Computed properties of K2Au8Sn3Ge (Fmm2)

This crystal was derived from KAu4Sn2 (I-4c2) by replacing 25% of the Sn by Ge in an ordered pattern.

How was it computed?
Structure relaxed by PBE in the program VASP. Relaxed separately: the machine-learned potential PET-OMAD-S.

Computing times, on virtual CPUs of a shared server
Method | k-points | One run
PBE (VASP) | 5×5×5 | 3.5 min on 4 CPUs
PET-OMAD-S | n/a | under 1 s on 1 CPU
One run is the wall time to compute the 14-atom cell from scratch, at fixed geometry with those k-points, plus any analysis of its bands, orbitals and charges, which differs between methods.

A machine-learned potential finds that this structure, once disturbed, distorts and gains at least 15 meV per atom. The density of states is a broadened average over interpolated bands, and can be 20% or more from the value at the Fermi level itself.

Where are the atoms?
The crystal is orthorhombic (Fmm2). Its primitive cell in fractional coordinates:
a, b, c = 7.593, 7.593, 7.63 Å; α, β, γ = 107.29°, 107.29°, 113.75°
K 0.9982 0.4982 0.4965
K 0.4982 0.9982 0.4965
Ge 0.6126 0.6126 0.7252
Sn 0.1098 0.3922 0.002
Sn 0.8921 0.8921 0.2841
Sn 0.3922 0.1098 0.002
Au 0.5716 0.5716 0.3134
Au 0.2702 0.2702 0.7005
Au 0.7292 0.4312 0.9915
Au 0.4312 0.7292 0.9915
Au 0.7623 0.0603 0.9915
Au 0.9303 0.9303 0.7005
Au 0.2418 0.2418 0.3134
Au 0.0603 0.7623 0.9915

What does the calculation predict?
Formation energy (eV/atom): PBE gives −0.216, PET-OMAD-S gives −0.200
Volume per atom (Å³): PBE gives 24.14, PET-OMAD-S gives 22.47
Density of states within 0.4 eV of E_F (states/eV per atom): PBE gives 0.34

It has no band gap in PBE.

What is known of its stability?
At 0 K, PET-OMAD-S finds it unstable, with imaginary vibration at the zone centre (down to 34i cm⁻¹).